Cd4Zn3S5Te2 (R3m)

The starting structure is that of CdS (F-43m), with 3/7 of the Cd replaced by Zn and 2/7 of the S replaced by Te in one ordered arrangement.

The geometry is from r2SCAN (our DFT code, 500 eV cutoff) under symmetry constraints. Values from the hybrid HSE06 (our DFT code) and PBEsol (our DFT code) follow a separate relaxation.

Computing times, on virtual CPUs of a shared AMD EPYC server
Method | k-points | One run
r2SCAN (our DFT code) | 8×8×8 | 2.9 min on 4 CPUs
PBEsol (our DFT code) | 8×8×8 | 2.8 min on 2 CPUs
TM (VASP) | 8×8×8 | not given
r2SCAN+rVV10 (our DFT code) | 8×8×8 | 1.8 min on 2 CPUs
HISS (our DFT code) | 4×4×4 | 2.2 min on 6 CPUs
HSE06 (our DFT code) | 4×4×4 | 1.8 min on 6 CPUs
One run is the wall time to compute the 14-atom cell from scratch, at fixed geometry with those k-points, plus any analysis of its bands, orbitals and charges, which differs between methods. Semilocal runs correct the energies, forces and stresses of HISS (our DFT code) and HSE06 (our DFT code) for a coarse k-mesh, and a single run's time leaves them out.

Spin-orbit coupling is left out of the properties listed below, though the crystal holds Te. The formation energy's elemental references include the S8 molecule. The HSE06 k-mesh is coarse, which can put its gap about 0.1 eV off.

data_Cd4Zn3S5Te2
_symmetry_space_group_name_H-M 'R3m'
_symmetry_Int_Tables_number 160
_cell_length_a 4.119
_cell_length_b 4.119
_cell_length_c 72.317
_cell_angle_alpha 90
_cell_angle_beta 90
_cell_angle_gamma 120
loop_
_atom_site_label
_atom_site_fract_x
_atom_site_fract_y
_atom_site_fract_z
S1 0 0 0.2513
S2 0 0 0.5373
S3 0 0 0.099
S4 0 0 0.3912
S5 0 0 0.6833
Zn1 0 0 0.0077
Zn2 0 0 0.4234
Zn3 0 0 0.7156
Cd1 0 0 0.286
Cd2 0 0 0.5723
Cd3 0 0 0.8581
Cd4 0 0 0.1338
Te1 0 0 0.9714
Te2 0 0 0.8194

At 0 K, r2SCAN finds no imaginary vibration at the zone centre.

Property | r2SCAN | HSE06 | PBEsol
Band gap (eV) | 0.06 | 0.51 | 0.00
Formation energy (eV/atom) | −0.703 | −0.699 | −0.537
Volume per atom (Å³) | 25.30 | 25.55 | 24.65
Bulk modulus (GPa) | n/a | n/a | 56
Harmonic-mean electron mass (m_e) | n/a | 0.141 | n/a
Harmonic-mean hole mass (m_e) | n/a | 0.34 | n/a

The r2SCAN gap is so narrow that the bands may be crossed or inverted. The hybrid HISS in our DFT code disagrees on the band gap, giving 0.85 eV. The force field Stillinger-Weber disagrees on the bulk modulus, giving 78 GPa.